Trigonal Au2CuGe3 from first principles

Au2CuGe3 was modelled from Au2CuSn3 (P-3m1; itself made from AuSn by substitution) by replacing Sn by Ge.

PBE: plane-wave DFT (GPAW), gave the structure
SevenNet-l3i5: machine-learned potential, relaxed for itself

Computing times, on virtual CPUs of a shared server
Method | k-points | One run
PBE (GPAW) | 8×8×2 | 3.2 min on 2 CPUs
SevenNet-l3i5 | n/a | 1.1 s on 1 CPU
One run is the wall time to compute the 12-atom cell from scratch, at fixed geometry with those k-points, plus any analysis of its bands, orbitals and charges, which differs between methods.

The density of states is a broadened average over interpolated bands, and can be 20% or more from the value at the Fermi level itself.

The crystal is trigonal (P-3m1). Its primitive cell in extended XYZ format, in Å:
12
Lattice="4.011 0 0 -2.0055 3.4736 0 0 0 16.2008" pbc="T T T"
Cu 0 0 2.617
Cu 0 0 13.584
Ge 2.005 1.158 3.758
Ge 0 2.316 1.473
Ge 2.005 1.158 9.527
Ge 0 2.316 6.673
Ge 2.005 1.158 14.727
Ge 0 2.316 12.442
Au 0 0 0
Au 0 0 8.1
Au 0 0 5.225
Au 0 0 10.976

At 0 K, SevenNet-l3i5 finds no imaginary vibration in a supercell of 48 atoms. In PBE it is unstable against its elements.

Property | PBE | SevenNet-l3i5
Formation energy (eV/atom) | 0.027 | 0.037
Volume per atom (Å³) | 18.81 | 18.71
Bulk modulus (GPa) | n/a | 84
Density of states within 0.4 eV of E_F (states/eV per atom) | 0.36 | n/a

It has no band gap in PBE.